Relaxed structures: V3B2

In V3B2, one V atom in 18 (12-fold site) was replaced by Sc, Zn or Ir. All runs used one cell of 30 atoms, in which the atoms and the lattice relaxed.

Sc substituting for V (12-fold site) in V3B2 (P4/mbm), 1 in 18, relaxed in r2SCAN:
{"group": "P4/m", "cell": {"a": 5.748, "c": 9.07}, "sites": [["B", "4j", 0.1133, 0.3988, 0], ["B", "8l", 0.1098, 0.389, 0.3345], ["Sc", "1a", 0, 0, 0], ["V", "1c", 0.5, 0.5, 0], ["V", "2g", 0, 0, 0.3349], ["V", "2h", 0.5, 0.5, 0.334], ["V", "4k", 0.1782, 0.6786, 0.5], ["V", "8l", 0.1818, 0.6728, 0.1703]]}

Sc substituting for V (12-fold site) in V3B2 (P4/mbm), 1 in 18, relaxed in PBEsol:
{"group": "P4/m", "cell": {"a": 5.724, "c": 8.991}, "sites": [["B", "4j", 0.1137, 0.3981, 0], ["B", "8l", 0.1103, 0.3885, 0.3343], ["Sc", "1a", 0, 0, 0], ["V", "1c", 0.5, 0.5, 0], ["V", "2g", 0, 0, 0.3349], ["V", "2h", 0.5, 0.5, 0.3342], ["V", "4k", 0.1783, 0.6786, 0.5], ["V", "8l", 0.1818, 0.6732, 0.1699]]}

Sc substituting for V (12-fold site) in V3B2 (P4/mbm), 1 in 18, relaxed in r2SCAN+SOC:
{"group": "P4/m", "cell": {"a": 5.748, "c": 9.069}, "sites": [["B", "4j", 0.1133, 0.3988, 0], ["B", "8l", 0.1098, 0.389, 0.3345], ["Sc", "1a", 0, 0, 0], ["V", "1c", 0.5, 0.5, 0], ["V", "2g", 0, 0, 0.3349], ["V", "2h", 0.5, 0.5, 0.3339], ["V", "4k", 0.1783, 0.6786, 0.5], ["V", "8l", 0.1818, 0.6728, 0.1703]]}

Zn substituting for V (12-fold site) in V3B2 (P4/mbm), 1 in 18, relaxed in r2SCAN:
{"group": "P4/m", "cell": {"a": 5.699, "c": 9.035}, "sites": [["B", "4j", 0.1119, 0.3951, 0], ["B", "8l", 0.1115, 0.3894, 0.3331], ["V", "1c", 0.5, 0.5, 0], ["V", "2g", 0, 0, 0.3331], ["V", "2h", 0.5, 0.5, 0.3335], ["V", "4k", 0.1776, 0.6786, 0.5], ["V", "8l", 0.1797, 0.675, 0.1679], ["Zn", "1a", 0, 0, 0]]}

Zn substituting for V (12-fold site) in V3B2 (P4/mbm), 1 in 18, relaxed in PBEsol:
{"group": "P4/m", "cell": {"a": 5.674, "c": 8.973}, "sites": [["B", "4j", 0.1124, 0.3947, 0], ["B", "8l", 0.1118, 0.3888, 0.3331], ["V", "1c", 0.5, 0.5, 0], ["V", "2g", 0, 0, 0.3331], ["V", "2h", 0.5, 0.5, 0.3339], ["V", "4k", 0.1776, 0.6787, 0.5], ["V", "8l", 0.1797, 0.6748, 0.1679], ["Zn", "1a", 0, 0, 0]]}

Zn substituting for V (12-fold site) in V3B2 (P4/mbm), 1 in 18, relaxed in r2SCAN+SOC:
{"group": "P4/m", "cell": {"a": 5.699, "c": 9.035}, "sites": [["B", "4j", 0.1119, 0.3951, 0], ["B", "8l", 0.1115, 0.3894, 0.3331], ["V", "1c", 0.5, 0.5, 0], ["V", "2g", 0, 0, 0.3331], ["V", "2h", 0.5, 0.5, 0.3335], ["V", "4k", 0.1776, 0.6785, 0.5], ["V", "8l", 0.1797, 0.675, 0.1679], ["Zn", "1a", 0, 0, 0]]}

Ir substituting for V (12-fold site) in V3B2 (P4/mbm), 1 in 18, relaxed in r2SCAN:
{"group": "P4/m", "cell": {"a": 5.703, "c": 9.044}, "sites": [["B", "4j", 0.1119, 0.3872, 0], ["B", "8l", 0.1115, 0.3886, 0.3345], ["Ir", "1a", 0, 0, 0], ["V", "1c", 0.5, 0.5, 0], ["V", "2g", 0, 0, 0.3323], ["V", "2h", 0.5, 0.5, 0.3343], ["V", "4k", 0.1776, 0.6785, 0.5], ["V", "8l", 0.1805, 0.6729, 0.1697]]}

Ir substituting for V (12-fold site) in V3B2 (P4/mbm), 1 in 18, relaxed in PBEsol:
{"group": "P4/m", "cell": {"a": 5.68, "c": 8.982}, "sites": [["B", "4j", 0.1121, 0.3867, 0], ["B", "8l", 0.1118, 0.3881, 0.3345], ["Ir", "1a", 0, 0, 0], ["V", "1c", 0.5, 0.5, 0], ["V", "2g", 0, 0, 0.3321], ["V", "2h", 0.5, 0.5, 0.3345], ["V", "4k", 0.1776, 0.6785, 0.5], ["V", "8l", 0.1807, 0.6726, 0.1697]]}

Ir substituting for V (12-fold site) in V3B2 (P4/mbm), 1 in 18, relaxed in r2SCAN+SOC:
{"group": "P4/m", "cell": {"a": 5.703, "c": 9.044}, "sites": [["B", "4j", 0.1118, 0.3873, 0], ["B", "8l", 0.1115, 0.3886, 0.3344], ["Ir", "1a", 0, 0, 0], ["V", "1c", 0.5, 0.5, 0], ["V", "2g", 0, 0, 0.3323], ["V", "2h", 0.5, 0.5, 0.3343], ["V", "4k", 0.1776, 0.6785, 0.5], ["V", "8l", 0.1805, 0.673, 0.1697]]}
